Relaxed structures: HfWO4

Films of HfWO4 with (100) faces were cut to different thicknesses. Each has the bulk's composition, and bare surfaces. Indices refer to the conventional cell of the ordered crystal (P4/nmm). On the cubic axes of the simpler crystal in which W and Hf aren't told apart, (100) is of the type {110}. The in-plane lattice was held at the bulk's, and all atoms relaxed.

The (100) surface of HfWO4 (P4/nmm), 3.5 Å film, relaxed in r2SCAN (VASP):
12
Lattice="3.5481 0 0 0 9.7925 0 0 0 14.7669" pbc="T T F"
O 1.774 4.831 6.18
O 1.774 0.029 6.396
O 1.774 7.08 6.472
O 1.774 2.398 6.596
W 0 5.895 6.84
Hf 0 1.271 6.913
W 1.774 3.897 7.927
Hf 1.774 8.522 7.854
O 0 7.394 8.171
O 0 2.713 8.295
O 0 9.763 8.371
O 0 4.961 8.587

The (100) surface of HfWO4 (P4/nmm), 3.5 Å film, relaxed in PBEsol (VASP):
12
Lattice="3.5338 0 0 0 9.7596 0 0 0 14.7669" pbc="T T F"
O 1.767 4.814 6.169
O 1.767 0.041 6.394
O 1.767 7.053 6.46
O 1.767 2.4 6.604
W 0 5.865 6.845
Hf 0 1.269 6.922
Hf 1.767 8.491 7.845
W 1.767 3.894 7.922
O 0 7.36 8.163
O 0 2.706 8.307
O 0 9.718 8.373
O 0 4.945 8.598

The (100) surface of HfWO4 (P4/nmm), 5.3 Å film, relaxed in r2SCAN (VASP):
18
Lattice="3.5481 0 0 0 9.7925 0 0 0 16.5337" pbc="T T F"
O 1.774 2.387 6.42
O 1.774 7.167 6.398
O 1.774 9.767 6.516
Hf 0 1.277 6.626
O 1.774 4.903 6.593
W 0 6.132 6.67
O 0 0.082 8.267
O 0 2.547 8.267
W 1.774 3.726 8.267
O 0 4.919 8.267
O 0 7.394 8.267
Hf 1.774 8.644 8.267
Hf 0 1.277 9.907
O 1.774 4.903 9.941
W 0 6.132 9.864
O 1.774 9.767 10.017
O 1.774 2.387 10.114
O 1.774 7.167 10.136

The (100) surface of HfWO4 (P4/nmm), 5.3 Å film, relaxed in PBEsol (VASP):
18
Lattice="3.5338 0 0 0 9.7596 0 0 0 16.5337" pbc="T T F"
O 1.767 2.396 6.42
O 1.767 7.154 6.372
O 1.767 9.741 6.519
Hf 0 1.27 6.629
O 1.767 4.905 6.614
W 0 6.112 6.67
O 0 0.061 8.267
O 0 2.525 8.267
W 1.767 3.689 8.267
O 0 4.901 8.267
O 0 7.338 8.267
Hf 1.767 8.607 8.267
Hf 0 1.27 9.904
O 1.767 4.905 9.919
W 0 6.112 9.863
O 1.767 9.741 10.015
O 1.767 2.396 10.114
O 1.767 7.154 10.162

The (100) surface of HfWO4 (P4/nmm), 7.1 Å film, relaxed in r2SCAN (VASP):
24
Lattice="3.5481 0 0 0 9.7925 0 0 0 18.3006" pbc="T T F"
O 1.774 4.427 6.164
O 1.774 9.468 6.298
O 1.774 6.694 6.415
O 1.774 2.039 6.602
W 0 5.468 6.734
Hf 0 0.847 6.783
Hf 1.774 8.119 7.828
W 1.774 3.489 7.991
O 0 6.836 8.219
O 0 9.256 8.172
O 0 2.139 8.349
O 0 4.447 8.444
O 1.774 5.346 9.856
O 1.774 7.653 9.951
O 1.774 0.536 10.128
O 1.774 2.956 10.081
W 0 6.303 10.309
Hf 0 1.673 10.473
Hf 1.774 8.946 11.518
W 1.774 4.325 11.567
O 0 7.753 11.699
O 0 3.098 11.886
O 0 0.325 12.002
O 0 5.366 12.136

The (100) surface of HfWO4 (P4/nmm), 7.1 Å film, relaxed in PBEsol (VASP):
24
Lattice="3.5338 0 0 0 9.7596 0 0 0 18.3006" pbc="T T F"
O 1.767 4.408 6.181
O 1.767 9.455 6.3
O 1.767 6.664 6.406
O 1.767 2.043 6.673
Hf 0 0.876 6.82
W 0 5.435 6.754
Hf 1.767 8.103 7.811
W 1.767 3.527 8.037
O 0 6.838 8.185
O 0 9.246 8.197
O 0 2.198 8.375
O 0 4.496 8.509
O 1.767 5.263 9.791
O 1.767 7.561 9.926
O 1.767 0.513 10.104
O 1.767 2.922 10.116
W 0 6.232 10.264
Hf 0 1.657 10.49
W 1.767 4.325 11.547
Hf 1.767 8.883 11.481
O 0 7.716 11.628
O 0 3.096 11.894
O 0 0.305 12
O 0 5.352 12.12
